Relaxed structures: Co2Ni3Si10

Hydrostatic pressure was applied to Co2Ni3Si10. The atoms and the lattice relaxed at each pressure.

Co2Ni3Si10 (I4/mmm), relaxed in PBEsol (Quantum ESPRESSO):
{"group": "I4/mmm", "cell": {"a": 3.774, "c": 26.719}, "sites": [["Co", "4e", 0, 0, 0.1001], ["Ni", "2b", 0, 0, 0.5], ["Ni", "4e", 0, 0, 0.2995], ["Si", "4d", 0, 0.5, 0.25], ["Si", "8g", 0, 0.5, 0.0507], ["Si", "8g", 0, 0.5, 0.1487]]}

Co2Ni3Si10 (I4/mmm), relaxed in BLYP (VASP):
{"group": "I4/mmm", "cell": {"a": 3.886, "c": 27.438}, "sites": [["Co", "4e", 0, 0, 0.1], ["Ni", "2b", 0, 0, 0.5], ["Ni", "4e", 0, 0, 0.2995], ["Si", "4d", 0, 0.5, 0.25], ["Si", "8g", 0, 0.5, 0.0507], ["Si", "8g", 0, 0.5, 0.1485]]}

Co2Ni3Si10 (I4/mmm), relaxed in LAK (VASP):
{"group": "I4/mmm", "cell": {"a": 3.791, "c": 26.946}, "sites": [["Co", "4e", 0, 0, 0.1002], ["Ni", "2b", 0, 0, 0.5], ["Ni", "4e", 0, 0, 0.2994], ["Si", "4d", 0, 0.5, 0.25], ["Si", "8g", 0, 0.5, 0.0508], ["Si", "8g", 0, 0.5, 0.1487]]}

Co2Ni3Si10 (I4/mmm), relaxed in WC (SIESTA):
{"group": "I4/mmm", "cell": {"a": 3.794, "c": 26.814}, "sites": [["Co", "4e", 0, 0, 0.1001], ["Ni", "2b", 0, 0, 0.5], ["Ni", "4e", 0, 0, 0.2995], ["Si", "4d", 0, 0.5, 0.25], ["Si", "8g", 0, 0.5, 0.0507], ["Si", "8g", 0, 0.5, 0.1488]]}

Co2Ni3Si10 (I4/mmm), at 6 GPa, relaxed in PBEsol (Quantum ESPRESSO):
{"group": "I4/mmm", "cell": {"a": 3.734, "c": 26.465}, "sites": [["Co", "4e", 0, 0, 0.1001], ["Ni", "2b", 0, 0, 0.5], ["Ni", "4e", 0, 0, 0.2995], ["Si", "4d", 0, 0.5, 0.25], ["Si", "8g", 0, 0.5, 0.0507], ["Si", "8g", 0, 0.5, 0.1487]]}

Co2Ni3Si10 (I4/mmm), at 6 GPa, relaxed in BLYP (VASP):
{"group": "I4/mmm", "cell": {"a": 3.832, "c": 27.049}, "sites": [["Co", "4e", 0, 0, 0.1001], ["Ni", "2b", 0, 0, 0.5], ["Ni", "4e", 0, 0, 0.2995], ["Si", "4d", 0, 0.5, 0.25], ["Si", "8g", 0, 0.5, 0.0506], ["Si", "8g", 0, 0.5, 0.1486]]}

Co2Ni3Si10 (I4/mmm), at 6 GPa, relaxed in LAK (VASP):
{"group": "I4/mmm", "cell": {"a": 3.751, "c": 26.661}, "sites": [["Co", "4e", 0, 0, 0.1002], ["Ni", "2b", 0, 0, 0.5], ["Ni", "4e", 0, 0, 0.2993], ["Si", "4d", 0, 0.5, 0.25], ["Si", "8g", 0, 0.5, 0.0507], ["Si", "8g", 0, 0.5, 0.1488]]}

Co2Ni3Si10 (I4/mmm), at 6 GPa, relaxed in WC (SIESTA):
{"group": "I4/mmm", "cell": {"a": 3.75, "c": 26.547}, "sites": [["Co", "4e", 0, 0, 0.1001], ["Ni", "2b", 0, 0, 0.5], ["Ni", "4e", 0, 0, 0.2995], ["Si", "4d", 0, 0.5, 0.25], ["Si", "8g", 0, 0.5, 0.0506], ["Si", "8g", 0, 0.5, 0.1488]]}
